Relaxed structures: TiRh

Biaxial strain was applied to TiRh in the (001) plane. Positive strain is tensile. The atoms and the rest of the lattice relaxed, so that the only stress is the imposed one.

TiRh (P4/mmm), unstable to distortion according to a learned potential, relaxed in PBEsol (VASP):
{"group": "P4/mmm", "cell": {"a": 2.907, "c": 3.409}, "sites": [["Rh", "1a", 0, 0, 0], ["Ti", "1d", 0.5, 0.5, 0.5]]}

TiRh (P4/mmm), unstable to distortion according to a learned potential, relaxed in r2SCAN-L (VASP):
{"group": "P4/mmm", "cell": {"a": 2.954, "c": 3.42}, "sites": [["Rh", "1a", 0, 0, 0], ["Ti", "1d", 0.5, 0.5, 0.5]]}

TiRh (P4/mmm), unstable to distortion according to a learned potential, relaxed in r2SCAN+rVV10 (VASP):
{"group": "P4/mmm", "cell": {"a": 2.932, "c": 3.412}, "sites": [["Rh", "1a", 0, 0, 0], ["Ti", "1d", 0.5, 0.5, 0.5]]}

TiRh (P4/mmm), -2% biaxial strain in the (001) plane, relaxed in r2SCAN (VASP):
{"group": "P4/mmm", "cell": {"a": 2.882, "c": 3.488}, "sites": [["Rh", "1a", 0, 0, 0], ["Ti", "1d", 0.5, 0.5, 0.5]]}

TiRh (P4/mmm), -2% biaxial strain in the (001) plane, relaxed in PBEsol (VASP):
{"group": "P4/mmm", "cell": {"a": 2.849, "c": 3.477}, "sites": [["Rh", "1a", 0, 0, 0], ["Ti", "1d", 0.5, 0.5, 0.5]]}

TiRh (P4/mmm), -2% biaxial strain in the (001) plane, relaxed in r2SCAN-L (VASP):
{"group": "P4/mmm", "cell": {"a": 2.895, "c": 3.495}, "sites": [["Rh", "1a", 0, 0, 0], ["Ti", "1d", 0.5, 0.5, 0.5]]}

TiRh (P4/mmm), -2% biaxial strain in the (001) plane, relaxed in r2SCAN+rVV10 (VASP):
{"group": "P4/mmm", "cell": {"a": 2.873, "c": 3.483}, "sites": [["Rh", "1a", 0, 0, 0], ["Ti", "1d", 0.5, 0.5, 0.5]]}

TiRh (P4/mmm), -1% biaxial strain in the (001) plane, relaxed in r2SCAN (VASP):
{"group": "P4/mmm", "cell": {"a": 2.912, "c": 3.455}, "sites": [["Rh", "1a", 0, 0, 0], ["Ti", "1d", 0.5, 0.5, 0.5]]}

TiRh (P4/mmm), -1% biaxial strain in the (001) plane, relaxed in PBEsol (VASP):
{"group": "P4/mmm", "cell": {"a": 2.878, "c": 3.444}, "sites": [["Rh", "1a", 0, 0, 0], ["Ti", "1d", 0.5, 0.5, 0.5]]}

TiRh (P4/mmm), -1% biaxial strain in the (001) plane, relaxed in r2SCAN-L (VASP):
{"group": "P4/mmm", "cell": {"a": 2.924, "c": 3.461}, "sites": [["Rh", "1a", 0, 0, 0], ["Ti", "1d", 0.5, 0.5, 0.5]]}

TiRh (P4/mmm), -1% biaxial strain in the (001) plane, relaxed in r2SCAN+rVV10 (VASP):
{"group": "P4/mmm", "cell": {"a": 2.903, "c": 3.453}, "sites": [["Rh", "1a", 0, 0, 0], ["Ti", "1d", 0.5, 0.5, 0.5]]}

TiRh (P4/mmm), +1% biaxial strain in the (001) plane, relaxed in r2SCAN (VASP):
{"group": "P4/mmm", "cell": {"a": 2.971, "c": 3.366}, "sites": [["Rh", "1a", 0, 0, 0], ["Ti", "1d", 0.5, 0.5, 0.5]]}

TiRh (P4/mmm), +1% biaxial strain in the (001) plane, relaxed in PBEsol (VASP):
{"group": "P4/mmm", "cell": {"a": 2.936, "c": 3.363}, "sites": [["Rh", "1a", 0, 0, 0], ["Ti", "1d", 0.5, 0.5, 0.5]]}

TiRh (P4/mmm), +1% biaxial strain in the (001) plane, relaxed in r2SCAN-L (VASP):
{"group": "P4/mmm", "cell": {"a": 2.983, "c": 3.371}, "sites": [["Rh", "1a", 0, 0, 0], ["Ti", "1d", 0.5, 0.5, 0.5]]}

TiRh (P4/mmm), +1% biaxial strain in the (001) plane, relaxed in r2SCAN+rVV10 (VASP):
{"group": "P4/mmm", "cell": {"a": 2.961, "c": 3.367}, "sites": [["Rh", "1a", 0, 0, 0], ["Ti", "1d", 0.5, 0.5, 0.5]]}

TiRh (P4/mmm), +2% biaxial strain in the (001) plane, relaxed in r2SCAN (VASP):
{"group": "P4/mmm", "cell": {"a": 3.0, "c": 3.312}, "sites": [["Rh", "1a", 0, 0, 0], ["Ti", "1d", 0.5, 0.5, 0.5]]}

TiRh (P4/mmm), +2% biaxial strain in the (001) plane, relaxed in PBEsol (VASP):
{"group": "P4/mmm", "cell": {"a": 2.966, "c": 3.306}, "sites": [["Rh", "1a", 0, 0, 0], ["Ti", "1d", 0.5, 0.5, 0.5]]}

TiRh (P4/mmm), +2% biaxial strain in the (001) plane, relaxed in r2SCAN-L (VASP):
{"group": "P4/mmm", "cell": {"a": 3.013, "c": 3.314}, "sites": [["Rh", "1a", 0, 0, 0], ["Ti", "1d", 0.5, 0.5, 0.5]]}

TiRh (P4/mmm), +2% biaxial strain in the (001) plane, relaxed in r2SCAN+rVV10 (VASP):
{"group": "P4/mmm", "cell": {"a": 2.991, "c": 3.312}, "sites": [["Rh", "1a", 0, 0, 0], ["Ti", "1d", 0.5, 0.5, 0.5]]}

TiRh (P4/mmm), +2% biaxial strain in the (001) plane, other dimensions held, relaxed in r2SCAN (VASP):
{"group": "P4/mmm", "cell": {"a": 3.0, "c": 3.413}, "sites": [["Rh", "1a", 0, 0, 0], ["Ti", "1d", 0.5, 0.5, 0.5]]}

TiRh (P4/mmm), +2% biaxial strain in the (001) plane, other dimensions held, relaxed in PBEsol (VASP):
{"group": "P4/mmm", "cell": {"a": 2.966, "c": 3.409}, "sites": [["Rh", "1a", 0, 0, 0], ["Ti", "1d", 0.5, 0.5, 0.5]]}

TiRh (P4/mmm), +2% biaxial strain in the (001) plane, other dimensions held, relaxed in r2SCAN-L (VASP):
{"group": "P4/mmm", "cell": {"a": 3.013, "c": 3.42}, "sites": [["Rh", "1a", 0, 0, 0], ["Ti", "1d", 0.5, 0.5, 0.5]]}

TiRh (P4/mmm), +2% biaxial strain in the (001) plane, other dimensions held, relaxed in r2SCAN+rVV10 (VASP):
{"group": "P4/mmm", "cell": {"a": 2.991, "c": 3.412}, "sites": [["Rh", "1a", 0, 0, 0], ["Ti", "1d", 0.5, 0.5, 0.5]]}
